Relaxed structures: WMoSe2S2

One point defect at a time was put into WMoSe2S2: Se vacancy (site 3 of 4); W vacancy (next to 6 S). The perfect cell has 36 atoms. Its lattice was held, and the atoms relaxed.

A neutral Se vacancy (site 3 of 4) in WMoSe2S2 (P3m1), 36-atom cell, relaxed in r2SCAN+rVV10:
{"group": "P31m", "cell": {"a": 5.602, "c": 25.61}, "sites": [["Mo", "3c", 0, 0.6667, 0.5045], ["Mo", "3c", 0, 0.6724, 0.995], ["S", "1a", 0, 0, 0.4445], ["S", "1a", 0, 0, 0.5645], ["S", "2b", "1/3", "2/3", 0.4445], ["S", "2b", "1/3", "2/3", 0.5645], ["S", "3c", 0, 0.6666, 0.6861], ["S", "3c", 0, 0.667, 0.8065], ["Se", "1a", 0, 0, 0.0602], ["Se", "2b", "1/3", "2/3", 0.0601], ["Se", "2b", "1/3", "2/3", 0.9292], ["Se", "3c", 0, 0.6666, 0.3205], ["Se", "3c", 0, 0.6667, 0.1885], ["W", "1a", 0, 0, 0.2545], ["W", "1a", 0, 0, 0.7462], ["W", "2b", "1/3", "2/3", 0.2545], ["W", "2b", "1/3", "2/3", 0.7463]]}

A neutral Se vacancy (site 3 of 4) in WMoSe2S2 (P3m1), 36-atom cell, relaxed in rVV10:
{"group": "P31m", "cell": {"a": 5.683, "c": 25.635}, "sites": [["Mo", "3c", 0, 0.6667, 0.5049], ["Mo", "3c", 0, 0.6718, 0.9944], ["S", "1a", 0, 0, 0.4442], ["S", "1a", 0, 0, 0.5656], ["S", "2b", "1/3", "2/3", 0.4442], ["S", "2b", "1/3", "2/3", 0.5656], ["S", "3c", 0, 0.6666, 0.6851], ["S", "3c", 0, 0.667, 0.807], ["Se", "1a", 0, 0, 0.0607], ["Se", "2b", "1/3", "2/3", 0.0607], ["Se", "2b", "1/3", "2/3", 0.9274], ["Se", "3c", 0, 0.6666, 0.322], ["Se", "3c", 0, 0.6668, 0.1875], ["W", "1a", 0, 0, 0.2548], ["W", "1a", 0, 0, 0.746], ["W", "2b", "1/3", "2/3", 0.2548], ["W", "2b", "1/3", "2/3", 0.746]]}

A neutral W vacancy (next to 6 S) in WMoSe2S2 (P3m1), 36-atom cell, relaxed in r2SCAN+rVV10:
35
Lattice="0 -5.6017 0 -4.8512 -2.8008 0 0 0 -25.6102" pbc="T T T"
Mo -3.248 -5.6 -25.454
Mo -0.012 -5.599 -25.454
Mo -1.631 -2.797 -25.454
Se -3.247 -7.466 -23.769
Se -1.63 -4.665 -23.778
Se -0.013 -1.864 -23.769
S -3.144 -5.58 -20.595
S -0.081 -5.518 -20.595
S -1.666 -2.897 -20.595
W -3.247 -7.466 -19.411
W -1.63 -4.665 -18.771
S -4.796 -8.316 -17.587
S -3.21 -5.7 -17.587
S -1.737 -2.78 -17.587
S -3.247 -7.466 -14.468
S -1.63 -4.665 -14.474
S -0.013 -1.864 -14.475
Mo -3.247 -5.598 -12.935
Mo -0.014 -5.599 -12.935
Mo -1.63 -2.798 -12.935
S -3.247 -7.466 -11.396
S -1.63 -4.665 -11.397
S -0.013 -1.864 -11.398
Se -3.247 -5.599 -8.198
Se -0.013 -5.599 -8.198
Se -1.63 -2.798 -8.198
W -3.247 -7.466 -6.508
W -1.63 -4.665 -6.508
W -0.013 -1.864 -6.508
Se -3.247 -5.599 -4.817
Se -0.013 -5.599 -4.817
Se -1.63 -2.798 -4.817
Se -3.247 -7.466 -1.529
Se -1.63 -4.665 -1.528
Se -0.013 -1.864 -1.528

A neutral W vacancy (next to 6 S) in WMoSe2S2 (P3m1), 36-atom cell, relaxed in rVV10:
35
Lattice="0 -5.6832 0 -4.9218 -2.8416 0 0 0 -25.6348" pbc="T T T"
Mo -3.296 -5.681 -25.475
Mo -0.012 -5.681 -25.475
Mo -1.654 -2.837 -25.475
Se -3.295 -7.575 -23.761
Se -1.654 -4.733 -23.768
Se -0.013 -1.891 -23.758
S -3.193 -5.66 -20.624
S -0.081 -5.603 -20.624
S -1.687 -2.936 -20.624
W -3.295 -7.575 -19.432
W -1.654 -4.733 -18.767
S -4.866 -8.444 -17.578
S -3.261 -5.779 -17.578
S -1.756 -2.818 -17.578
S -3.295 -7.575 -14.502
S -1.654 -4.733 -14.507
S -0.013 -1.891 -14.51
Mo -3.294 -5.68 -12.95
Mo -0.014 -5.68 -12.95
Mo -1.654 -2.839 -12.95
S -3.295 -7.575 -11.393
S -1.654 -4.733 -11.393
S -0.013 -1.891 -11.394
Se -3.295 -5.68 -8.247
Se -0.013 -5.68 -8.247
Se -1.654 -2.839 -8.247
W -3.295 -7.575 -6.523
W -1.654 -4.733 -6.523
W -0.013 -1.891 -6.523
Se -3.295 -5.68 -4.799
Se -0.013 -5.68 -4.799
Se -1.654 -2.839 -4.799
Se -3.295 -7.575 -1.556
Se -1.654 -4.733 -1.555
Se -0.013 -1.891 -1.555
